Orthorhombic CaLaAu4 from first principles

The starting structure is a calculated one from the Open Quantum Materials Database.

How was it computed?
Structure relaxed by r2SCAN in our DFT code. Relaxed separately: the hybrid HSE06 (our DFT code), PBEsol (our DFT code) and the machine-learned potential PET-OMat-S.

Computing times, on virtual CPUs of a shared AMD EPYC server
Method | k-points | One run
r2SCAN (our DFT code) | 10×10×10 | 3.5 min on 1 CPU
PBEsol (our DFT code) | 10×10×10 | 1.9 min on 1 CPU
r2SCAN+SOC (our DFT code) | 10×10×10 | 2.2 min on 6 CPUs
rMS-RPBEl (VASP) | 10×10×10 | not given
HISS (our DFT code) | 8×8×8 | 2.1 min on 8 CPUs
HSE06 (our DFT code) | 8×8×8 | 1.9 min on 8 CPUs
PET-OMat-S | n/a | under 1 s on 1 CPU
One run is the wall time to compute the 6-atom cell from scratch, at fixed geometry with those k-points, plus any analysis of its bands, orbitals and charges, which differs between methods.

HSE06 tends to make a metal's bands too wide and its moments too large, so a GGA is often nearer to measurement. The density of states is a broadened average over interpolated bands, and can be 20% or more from the value at the Fermi level itself.

What does the calculation predict?
Formation energy (eV/atom): r2SCAN gives −0.828, HSE06 gives −0.750, PBEsol gives −0.736, PET-OMat-S gives −0.782
Volume per atom (Å³): r2SCAN gives 23.19, HSE06 gives 23.52, PBEsol gives 22.39, PET-OMat-S gives 23.67
Bulk modulus (GPa): PBEsol gives 88, PET-OMat-S gives 67
Density of states at E_F (states/eV per atom): r2SCAN gives 0.54, HSE06 gives 0.50, PBEsol gives 0.54
Shear modulus (GPa): PBEsol gives 17, PET-OMat-S gives 11
Debye temperature from elasticity (K): PBEsol gives 142, PET-OMat-S gives 118
Highest phonon at Γ (cm⁻¹): r2SCAN gives 180, PBEsol gives 183, PET-OMat-S gives 167

It has no band gap in r2SCAN. It has none in HISS or HSE06 either.

What is known of its stability?
At 0 K, r2SCAN finds no imaginary vibration at the zone centre.

Where are the atoms?
The crystal is orthorhombic (Imm2). Its primitive cell in extended XYZ format, in Å:
6
Lattice="-2.3314 3.5992 4.1452 2.3314 -3.5992 4.1452 2.3314 3.5992 -4.1452" pbc="T T T"
Ca 0 0 8.287
La 2.331 0 3.475
Au 0 1.508 5.156
Au 2.331 2.091 1.011
Au 0 2.081 2.467
Au 2.331 1.518 -1.678